Crystal record: Ca3RhFeO6 (R-3c)

The starting structure is Crystallography Open Database 1531266.

Method
VASP relaxed the atoms and the lattice in PBE+U, with PBE PAW potentials (O, Ca_pv, Fe_pv, Rh_pv), a 520 eV cutoff, Gaussian smearing of 0.05 eV, U = 5.3 eV on Fe d and 4×4×4 k-points along the computed cell's own vectors. r2SCAN was run once at that geometry, with no U, from the same starting spins. The spins are collinear and spin–orbit coupling is left out, so no moment has an orbital part. An atom's moment is the part within a sphere round it, so the atoms' moments needn't add up to the cell's. In a test, such moments on V to Ni lay typically 0.2 to 0.4 μB from measured ordered moments. In a test, a search of spin orders like the one below ended with antiparallel spins for three in four known antiferromagnets, and with parallel ones for seven in eight ferromagnets.

Computing times, on virtual CPUs of a shared server
Method | k-points | Work | Runs | Total CPU time
PBE+U (VASP) | 4×4×4 | 1 cell of 22 atoms, relaxed | 4 | 67 min
r2SCAN (VASP) | 4×4×4 | 1 cell of 22 atoms, fixed geometry | 1 | 36 min
A total includes any relaxation, mostly from another method's geometry, and further runs for band edges, spin states, other properties or references, whose cells and meshes can differ.

The PBE+U formation energy is against the pure elements, each relaxed by the same method but with no U on Fe. It includes the fitted corrections of Wang et al. (2021) that the Materials Project uses: −0.687 eV for each O and −2.256 eV for each Fe. In a test on known compounds, such values lay typically 0.05 eV per atom from measured enthalpies, and over 0.18 in one case of ten. It doesn't show whether the crystal is stable against other compounds.

Results
Net spin moment of the 22-atom cell: PBE+U gives 0.00 μB, r2SCAN gives 0.00 μB
Formation energy: PBE+U gives −2.494 eV/atom
Volume: PBE+U gives 12.15 Å³ per atom

In PBE+U the state given has antiparallel spins that cancel, and a gap at the computed k-points. Its spins started with sizes of 5 μB on Fe. The crystal was first relaxed from a start with parallel spins, and one other pattern of signs was then tried at that geometry. That lay 1 meV per atom of Fe below the first state, so it was relaxed in its turn and is the one given. The first had parallel spins, with a net moment of 10.00 μB for this cell. So small a difference leaves the true order open. The relaxation kept the symmetry of the atoms and their starting spins. Any distortions of under 0.02 Å were then averaged out.

Structure
The crystal is trigonal (R-3c). Its 22-atom cell in extended XYZ format, in Å:
22
Lattice="4.6109 2.6621 3.6303 -4.6109 2.6621 3.6303 0 -5.3242 3.6303" pbc="T T T"
O -3.061 2.825 4.945
O -0.916 -4.063 4.945
O 3.977 1.238 4.945
O -0.634 1.424 4.131
O 1.55 -0.163 4.131
O -0.916 -1.261 4.131
O 3.061 -2.825 5.946
O 0.916 4.063 5.946
O -3.977 -1.238 5.946
O 0.634 -1.424 6.76
O -1.55 0.163 6.76
O 0.916 1.261 6.76
Ca -1.219 2.662 6.353
Ca -1.696 -2.387 6.353
Ca 2.915 -0.275 6.353
Ca 1.219 -2.662 4.538
Ca 1.696 2.387 4.538
Ca -2.915 0.275 4.538
Fe 0 0 2.723
Fe 0 0 8.168
Rh 0 0 0
Rh 0 0 5.445

Spin moments in μB, in the same order of atoms:
PBE+U: 0.09 0.09 0.09 0.09 0.09 0.09 −0.09 −0.09 −0.09 −0.09 −0.09 −0.09 0.01 0.01 0.01 −0.01 −0.01 −0.01 4.19 −4.19 0.00 0.00
r2SCAN: 0.12 0.12 0.12 0.12 0.12 0.12 −0.12 −0.12 −0.12 −0.12 −0.12 −0.12 0.01 0.01 0.01 −0.01 −0.01 −0.01 4.01 −4.01 0.00 0.00

Experiment
The measured lattice constant a is 9.1884 Å (Davis et al., 2003), while PBE+U gives 9.222 Å. The measured lattice constant c is 10.775 Å (Davis et al., 2003), while PBE+U gives 10.891 Å.